Relaxed structures: Ag3AsSe3

Biaxial strain was applied to Ag3AsSe3 in the (0001) plane. Positive strain is tensile. The atoms and the rest of the lattice relaxed, so that the only stress is the imposed one.

Ag3AsSe3 (R3c), -1.5% biaxial strain in the (0001) plane, relaxed in r2SCAN (VASP):
{"group": "R3c", "cell": {"a": 11.199, "c": 9.222}, "sites": [["Ag", "18b", 0.0829, 0.372, 0.9514], ["As", "6a", 0, 0, 0.493], ["Se", "18b", 0.0943, 0.2174, 0.623]]}

Ag3AsSe3 (R3c), -1.5% biaxial strain in the (0001) plane, relaxed in PBEsol (VASP):
{"group": "R3c", "cell": {"a": 11.168, "c": 8.627}, "sites": [["Ag", "18b", 0.0758, 0.3753, 0.9606], ["As", "6a", 0, 0, 0.473], ["Se", "18b", 0.0892, 0.2155, 0.6205]]}

Ag3AsSe3 (R3c), -0.75% biaxial strain in the (0001) plane, relaxed in r2SCAN (VASP):
{"group": "R3c", "cell": {"a": 11.285, "c": 9.093}, "sites": [["Ag", "18b", 0.0789, 0.3684, 0.9504], ["As", "6a", 0, 0, 0.493], ["Se", "18b", 0.0945, 0.2163, 0.624]]}

Ag3AsSe3 (R3c), -0.75% biaxial strain in the (0001) plane, relaxed in PBEsol (VASP):
{"group": "R3c", "cell": {"a": 11.253, "c": 8.495}, "sites": [["Ag", "18b", 0.0717, 0.3727, 0.961], ["As", "6a", 0, 0, 0.4712], ["Se", "18b", 0.0892, 0.2142, 0.6207]]}

Ag3AsSe3 (R3c), +0.75% biaxial strain in the (0001) plane, relaxed in r2SCAN (VASP):
{"group": "R3c", "cell": {"a": 11.455, "c": 8.858}, "sites": [["Ag", "18b", 0.071, 0.3614, 0.948], ["As", "6a", 0, 0, 0.4933], ["Se", "18b", 0.0952, 0.2143, 0.6263]]}

Ag3AsSe3 (R3c), +1.5% biaxial strain in the (0001) plane, relaxed in r2SCAN (VASP):
{"group": "R3c", "cell": {"a": 11.54, "c": 8.754}, "sites": [["Ag", "18b", 0.0668, 0.3577, 0.9465], ["As", "6a", 0, 0, 0.4938], ["Se", "18b", 0.0958, 0.2134, 0.6276]]}

Ag3AsSe3 (R3c), +1.5% biaxial strain in the (0001) plane, other dimensions held, relaxed in r2SCAN (VASP):
{"group": "R3c", "cell": {"a": 11.54, "c": 8.969}, "sites": [["Ag", "18b", 0.0657, 0.3574, 0.9465], ["As", "6a", 0, 0, 0.4975], ["Se", "18b", 0.0986, 0.2145, 0.6265]]}
